Crystal record: AsGa2Al3N6 (Cm)

AsGa2Al3N6 was modelled from InGa2Al3N6 (Cm; itself made from GaN by substitution) by replacing In by As.

Method
We optimised the atoms and lattice with plane-wave PBEsol in ABINIT, keeping the symmetry. We then ran G0W0@PBE (VASP) on the result. For comparison we relaxed it with the machine-learned potential MACE-MPA-0.

Computing times, on virtual CPUs of a shared server
Method | k-points | One run
PBEsol (ABINIT) | 5×5×5 | 6.2 min on 16 CPUs
G0W0@PBE (VASP) | 2×2×2 | not given
MACE-MPA-0 | n/a | under 1 s on 1 CPU
One run is the wall time to compute the 12-atom cell from scratch, at fixed geometry with those k-points, plus any analysis of its bands, orbitals and charges, which differs between methods.

A machine-learned potential finds that this structure, once disturbed, distorts and gains at least 11 meV per atom. The G0W0@PBE k-mesh misses a band edge, which was reached by a step of 0.14 eV along the PBEsol bands. A review of the runs doubts the band gap, formation energy and volume per atom from PBEsol (ABINIT) and G0W0@PBE (VASP), as the cell's symmetry or starting geometry may have kept it from a lower structure.

Structure
The crystal is monoclinic (Cm). Its primitive cell in POSCAR format:
AsGa2Al3N6
1.0
2.8053 0.0094 4.8196
2.8053 0.0094 -4.8196
0.0138 5.0952 0
N Al Ga As
6 3 2 1
Direct
0.0391 0.6679 0.8815
0.3343 0.0076 0.37
0.6679 0.0391 0.8815
0.0076 0.3343 0.37
0.2873 0.2873 0.8653
0.6601 0.6601 0.4029
0.3326 0.0016 0.9983
0.0016 0.3326 0.9983
0.3232 0.3232 0.4984
0.0115 0.6683 0.4993
0.6683 0.0115 0.4993
0.6665 0.6665 0.9852

Properties
Property | Method and value
Band gap (eV) | PBEsol gives 1.01, G0W0@PBE gives 1.66
Formation energy (eV/atom) | MACE-MPA-0 gives −0.687
Volume per atom (Å³) | PBEsol gives 11.48, MACE-MPA-0 gives 11.84
Bulk modulus (GPa) | MACE-MPA-0 gives 139

In PBEsol the gap is indirect; the valence edge is mainly N p and As s.

Stability
At 0 K, MACE-MPA-0 finds no imaginary vibration in a supercell of 24 atoms.